Crystal record: AuSb2GaTe5 (P-3m1)

This crystal was built from AuSb2GaTe5 (P3m1; itself made from Ge2Sb2Te5 by substitution) by rearranging the Ga and Au atoms into a pattern of space group P-3m1.

Our DFT code relaxed the cell in rVV10, with our DFT code's soft PAW datasets, plane waves to 420 eV, Gaussian smearing of 0.1 eV. That geometry also served for LAK (VASP).

Computing times, on virtual CPUs of a shared Intel Xeon (Granite Rapids) server
Method | k-points | One run
rVV10 (our DFT code) | 9×9×1 | 1.7 min on 2 CPUs
LAK (VASP) | 9×9×1 | not given
One run is the wall time to compute the 18-atom cell from scratch, at fixed geometry with those k-points, plus any analysis of its bands, orbitals and charges, which differs between methods.

The density of states is a broadened average over interpolated bands, and can be 20% or more from the value at the Fermi level itself. The geometry comes from the rVV10 functional, which tends to make lattice constants too large, by up to about 3%.

{"space_group": "P-3m1 (No. 164)", "abc_angstrom": [4.333, 4.333, 33.548], "angles": [90, 90, 120], "sites": [["Ga", "2d", 0.6667, 0.3333, 0.2051], ["Au", "2d", 0.3333, 0.6667, 0.3012], ["Sb", "2c", 0, 0, 0.0929], ["Sb", "2c", 0, 0, 0.4078], ["Te", "2c", 0, 0, 0.2542], ["Te", "2d", 0.3333, 0.6667, 0.1537], ["Te", "2d", 0.6667, 0.3333, 0.3487], ["Te", "2d", 0.6667, 0.3333, 0.0411], ["Te", "2d", 0.3333, 0.6667, 0.4606]]}

Formation energy (eV/atom): rVV10 gives −0.103
Volume per atom (Å³): rVV10 gives 30.30
Density of states within 0.4 eV of E_F (states/eV per atom): rVV10 gives 0.44, LAK gives 0.37

It has no band gap in rVV10.